Relaxed structures: SrAg2

The amount of La in SrAg2 was varied, by putting it in place of one Sr atom in cells of 24 and 12 atoms. In each cell the atoms and the lattice relaxed.

La substituting for Sr in SrAg2 (Imma), 12.5% La, relaxed in r2SCAN (VASP):
{"group": "Fmm2", "cell": {"a": 9.601, "b": 15.403, "c": 16.53}, "sites": [["Ag", "8c", 0, 0.098, 0.4571], ["Ag", "8c", 0, 0.0983, 0.9568], ["Ag", "8c", 0, 0.1483, 0.2928], ["Ag", "8c", 0, 0.1536, 0.7935], ["Ag", "16e", 0.2486, 0.1499, 0.2064], ["Ag", "16e", 0.2492, 0.0967, 0.0439], ["La", "4a", 0, 0, 0.1443], ["Sr", "4a", 0, 0, 0.6477], ["Sr", "8b", 0.25, 0.25, 0.3968], ["Sr", "8c", 0, 0.2493, 0.6032], ["Sr", "8d", 0.2491, 0, 0.8533]]}

La substituting for Sr in SrAg2 (Imma), 12.5% La, relaxed in PBEsol (VASP):
{"group": "Fmm2", "cell": {"a": 9.496, "b": 15.092, "c": 16.353}, "sites": [["Ag", "8c", 0, 0.0968, 0.4569], ["Ag", "8c", 0, 0.0974, 0.9565], ["Ag", "8c", 0, 0.1494, 0.2931], ["Ag", "8c", 0, 0.1549, 0.7937], ["Ag", "16e", 0.2484, 0.1514, 0.2061], ["Ag", "16e", 0.249, 0.096, 0.0442], ["La", "4a", 0, 0, 0.1454], ["Sr", "4a", 0, 0, 0.6485], ["Sr", "8b", 0.25, 0.25, 0.3978], ["Sr", "8c", 0, 0.2494, 0.6021], ["Sr", "8d", 0.249, 0, 0.8524]]}

La substituting for Sr in SrAg2 (Imma), 25% La, relaxed in r2SCAN (VASP):
12
Lattice="-2.3993 3.8365 4.1129 2.3993 -3.8365 4.1129 4.8149 7.6833 0" pbc="T T T"
Ag 2.39 4.225 1.344
Ag -0.002 4.236 2.768
Ag 4.816 4.306 2.774
Ag 4.821 7.286 2.768
Sr 2.403 1.931 3.758
Sr 2.416 9.591 3.758
La 2.401 -1.917 4.424
Sr 2.409 5.761 4.486
Ag 0.01 0.389 5.465
Ag -0.006 3.451 5.465
Ag 4.829 3.461 5.457
Ag 2.403 3.38 6.887

La substituting for Sr in SrAg2 (Imma), 25% La, relaxed in PBEsol (VASP):
12
Lattice="-2.3753 3.7635 4.0625 2.3753 -3.7635 4.0625 4.7608 7.5335 0" pbc="T T T"
Ag 2.361 4.164 1.324
Ag -0.006 4.157 2.738
Ag 4.762 4.237 2.744
Ag 4.769 7.142 2.738
Sr 2.379 1.893 3.696
Sr 2.384 9.405 3.696
La 2.377 -1.881 4.383
Sr 2.382 5.649 4.445
Ag 0.01 0.402 5.397
Ag -0.007 3.363 5.397
Ag 4.778 3.372 5.386
Ag 2.376 3.298 6.806
